Relaxed structures: Mg5Y3

In Mg5Y3, one Mg atom in 20 (site 3 of 3) was replaced by Li, Ca or Zn. All runs used one cell of 32 atoms, in which the atoms and the lattice relaxed.

Mg5Y3 (Cmmm), relaxed in HSE06:
{"group": "Cmmm", "cell": {"a": 7.706, "b": 10.589, "c": 5.211}, "sites": [["Mg", "2b", 0, 0.5, 0], ["Mg", "4e", 0.25, 0.25, 0], ["Mg", "4h", 0.2469, 0.5, 0.5], ["Y", "2a", 0, 0, 0], ["Y", "4j", 0, 0.2599, 0.5]]}

Li substituting for Mg (site 3 of 3) in Mg5Y3 (Cmmm), 1 in 20, relaxed in r2SCAN:
{"group": "Fmm2", "cell": {"a": 10.429, "b": 21.146, "c": 15.331}, "sites": [["Li", "4a", 0, 0, 0.3785], ["Mg", "4a", 0, 0, 0.1223], ["Mg", "4a", 0, 0, 0.6277], ["Mg", "4a", 0, 0, 0.875], ["Mg", "8b", 0.25, 0.25, 0.2493], ["Mg", "8c", 0, 0.249, 0.6251], ["Mg", "8c", 0, 0.2499, 0.375], ["Mg", "8d", 0.2484, 0, 0.498], ["Mg", "16e", 0.2487, 0.1243, 0.6249], ["Mg", "16e", 0.2488, 0.1263, 0.8748], ["Y", "8b", 0.25, 0.25, 0.0011], ["Y", "8c", 0, 0.1178, 0.498], ["Y", "8c", 0, 0.1201, 0], ["Y", "8c", 0, 0.1303, 0.7503], ["Y", "8c", 0, 0.1304, 0.2492], ["Y", "8d", 0.2444, 0, 0.2528]]}

Li substituting for Mg (site 3 of 3) in Mg5Y3 (Cmmm), 1 in 20, relaxed in PBEsol:
{"group": "Fmm2", "cell": {"a": 10.329, "b": 20.927, "c": 15.117}, "sites": [["Li", "4a", 0, 0, 0.3785], ["Mg", "4a", 0, 0, 0.1222], ["Mg", "4a", 0, 0, 0.6274], ["Mg", "4a", 0, 0, 0.8751], ["Mg", "8b", 0.25, 0.25, 0.2494], ["Mg", "8c", 0, 0.2495, 0.6254], ["Mg", "8c", 0, 0.2498, 0.3749], ["Mg", "8d", 0.2474, 0, 0.4974], ["Mg", "16e", 0.2489, 0.1261, 0.8749], ["Mg", "16e", 0.2492, 0.1244, 0.625], ["Y", "8b", 0.25, 0.25, 0.001], ["Y", "8c", 0, 0.1186, 0.4985], ["Y", "8c", 0, 0.1205, 0], ["Y", "8c", 0, 0.1296, 0.2497], ["Y", "8c", 0, 0.13, 0.7502], ["Y", "8d", 0.2452, 0, 0.2523]]}

Li substituting for Mg (site 3 of 3) in Mg5Y3 (Cmmm), 1 in 20, relaxed in HSE06:
{"group": "Fmm2", "cell": {"a": 10.415, "b": 21.154, "c": 15.399}, "sites": [["Li", "4a", 0, 0, 0.3797], ["Mg", "4a", 0, 0, 0.1215], ["Mg", "4a", 0, 0, 0.6266], ["Mg", "4a", 0, 0, 0.8761], ["Mg", "8b", 0.25, 0.25, 0.2492], ["Mg", "8c", 0, 0.2489, 0.6259], ["Mg", "8c", 0, 0.2499, 0.3743], ["Mg", "8d", 0.2475, 0, 0.4973], ["Mg", "16e", 0.2486, 0.1242, 0.6249], ["Mg", "16e", 0.249, 0.1263, 0.8748], ["Y", "8b", 0.25, 0.25, 0.0013], ["Y", "8c", 0, 0.118, 0.4979], ["Y", "8c", 0, 0.1204, 0], ["Y", "8c", 0, 0.1299, 0.7505], ["Y", "8c", 0, 0.1301, 0.2491], ["Y", "8d", 0.244, 0, 0.2531]]}

Ca substituting for Mg (site 3 of 3) in Mg5Y3 (Cmmm), 1 in 20, relaxed in r2SCAN:
{"group": "Fmm2", "cell": {"a": 10.474, "b": 21.263, "c": 15.499}, "sites": [["Ca", "4a", 0, 0, 0.372], ["Mg", "4a", 0, 0, 0.1298], ["Mg", "4a", 0, 0, 0.6165], ["Mg", "4a", 0, 0, 0.878], ["Mg", "8b", 0.25, 0.25, 0.2517], ["Mg", "8c", 0, 0.2497, 0.8748], ["Mg", "8c", 0, 0.2499, 0.1251], ["Mg", "8d", 0.2426, 0, 0.0056], ["Mg", "16e", 0.2479, 0.124, 0.3747], ["Mg", "16e", 0.2491, 0.1265, 0.125], ["Y", "8b", 0.25, 0.25, 0.0007], ["Y", "8c", 0, 0.12, 0.9998], ["Y", "8c", 0, 0.1232, 0.5033], ["Y", "8c", 0, 0.1306, 0.7494], ["Y", "8c", 0, 0.1331, 0.2476], ["Y", "8d", 0.2344, 0, 0.7444]]}

Ca substituting for Mg (site 3 of 3) in Mg5Y3 (Cmmm), 1 in 20, relaxed in PBEsol:
{"group": "Fmm2", "cell": {"a": 10.36, "b": 21.006, "c": 15.321}, "sites": [["Ca", "4a", 0, 0, 0.3725], ["Mg", "4a", 0, 0, 0.1299], ["Mg", "4a", 0, 0, 0.6166], ["Mg", "4a", 0, 0, 0.8775], ["Mg", "8b", 0.25, 0.25, 0.2518], ["Mg", "8c", 0, 0.249, 0.8748], ["Mg", "8c", 0, 0.2498, 0.1252], ["Mg", "8d", 0.2422, 0, 0.0054], ["Mg", "16e", 0.2488, 0.124, 0.3748], ["Mg", "16e", 0.2492, 0.1265, 0.125], ["Y", "8b", 0.25, 0.25, 0.0005], ["Y", "8c", 0, 0.1201, 0.0002], ["Y", "8c", 0, 0.1238, 0.5027], ["Y", "8c", 0, 0.1299, 0.749], ["Y", "8c", 0, 0.1326, 0.2481], ["Y", "8d", 0.2355, 0, 0.7445]]}

Ca substituting for Mg (site 3 of 3) in Mg5Y3 (Cmmm), 1 in 20, relaxed in HSE06:
{"group": "Fmm2", "cell": {"a": 10.472, "b": 21.308, "c": 15.55}, "sites": [["Ca", "4a", 0, 0, 0.3729], ["Mg", "4a", 0, 0, 0.1295], ["Mg", "4a", 0, 0, 0.615], ["Mg", "4a", 0, 0, 0.8786], ["Mg", "8b", 0.25, 0.25, 0.252], ["Mg", "8c", 0, 0.2496, 0.1257], ["Mg", "8c", 0, 0.2499, 0.8742], ["Mg", "8d", 0.2421, 0, 0.0062], ["Mg", "16e", 0.2471, 0.1238, 0.3748], ["Mg", "16e", 0.2487, 0.1267, 0.1249], ["Y", "8b", 0.25, 0.25, 0.0007], ["Y", "8c", 0, 0.1205, 0.9996], ["Y", "8c", 0, 0.1242, 0.5042], ["Y", "8c", 0, 0.1306, 0.7494], ["Y", "8c", 0, 0.1328, 0.2472], ["Y", "8d", 0.2326, 0, 0.7434]]}

Zn substituting for Mg (site 3 of 3) in Mg5Y3 (Cmmm), 1 in 20, relaxed in r2SCAN:
{"group": "Fmm2", "cell": {"a": 10.386, "b": 21.053, "c": 15.302}, "sites": [["Mg", "4a", 0, 0, 0.1199], ["Mg", "4a", 0, 0, 0.6336], ["Mg", "4a", 0, 0, 0.8727], ["Mg", "8b", 0.25, 0.25, 0.2476], ["Mg", "8c", 0, 0.2488, 0.6248], ["Mg", "8c", 0, 0.2498, 0.3753], ["Mg", "8d", 0.2467, 0, 0.4959], ["Mg", "16e", 0.2464, 0.128, 0.8745], ["Mg", "16e", 0.248, 0.1228, 0.6251], ["Y", "8b", 0.25, 0.25, 0.0016], ["Y", "8c", 0, 0.1141, 0.4945], ["Y", "8c", 0, 0.1196, 0.0001], ["Y", "8c", 0, 0.1295, 0.2509], ["Y", "8c", 0, 0.1306, 0.7503], ["Y", "8d", 0.2325, 0, 0.2586], ["Zn", "4a", 0, 0, 0.3762]]}

Zn substituting for Mg (site 3 of 3) in Mg5Y3 (Cmmm), 1 in 20, relaxed in PBEsol:
{"group": "Fmm2", "cell": {"a": 10.274, "b": 20.817, "c": 15.132}, "sites": [["Mg", "4a", 0, 0, 0.1199], ["Mg", "4a", 0, 0, 0.6336], ["Mg", "4a", 0, 0, 0.8729], ["Mg", "8b", 0.25, 0.25, 0.2475], ["Mg", "8c", 0, 0.249, 0.6249], ["Mg", "8c", 0, 0.2494, 0.3754], ["Mg", "8d", 0.2456, 0, 0.4953], ["Mg", "16e", 0.247, 0.1278, 0.8746], ["Mg", "16e", 0.2482, 0.1228, 0.625], ["Y", "8b", 0.25, 0.25, 0.0017], ["Y", "8c", 0, 0.1144, 0.4949], ["Y", "8c", 0, 0.1202, 0.9998], ["Y", "8c", 0, 0.1287, 0.2511], ["Y", "8c", 0, 0.1305, 0.7505], ["Y", "8d", 0.2333, 0, 0.2585], ["Zn", "4a", 0, 0, 0.3761]]}

Zn substituting for Mg (site 3 of 3) in Mg5Y3 (Cmmm), 1 in 20, relaxed in HSE06:
{"group": "Fmm2", "cell": {"a": 10.389, "b": 21.084, "c": 15.337}, "sites": [["Mg", "4a", 0, 0, 0.1198], ["Mg", "4a", 0, 0, 0.632], ["Mg", "4a", 0, 0, 0.8738], ["Mg", "8b", 0.25, 0.25, 0.2476], ["Mg", "8c", 0, 0.2488, 0.6257], ["Mg", "8c", 0, 0.25, 0.3746], ["Mg", "8d", 0.2467, 0, 0.4958], ["Mg", "16e", 0.2466, 0.1277, 0.8746], ["Mg", "16e", 0.2481, 0.1229, 0.6251], ["Y", "8b", 0.25, 0.25, 0.0014], ["Y", "8c", 0, 0.115, 0.4951], ["Y", "8c", 0, 0.1199, 0.0001], ["Y", "8c", 0, 0.1294, 0.2509], ["Y", "8c", 0, 0.1302, 0.7504], ["Y", "8d", 0.2339, 0, 0.2579], ["Zn", "4a", 0, 0, 0.3769]]}
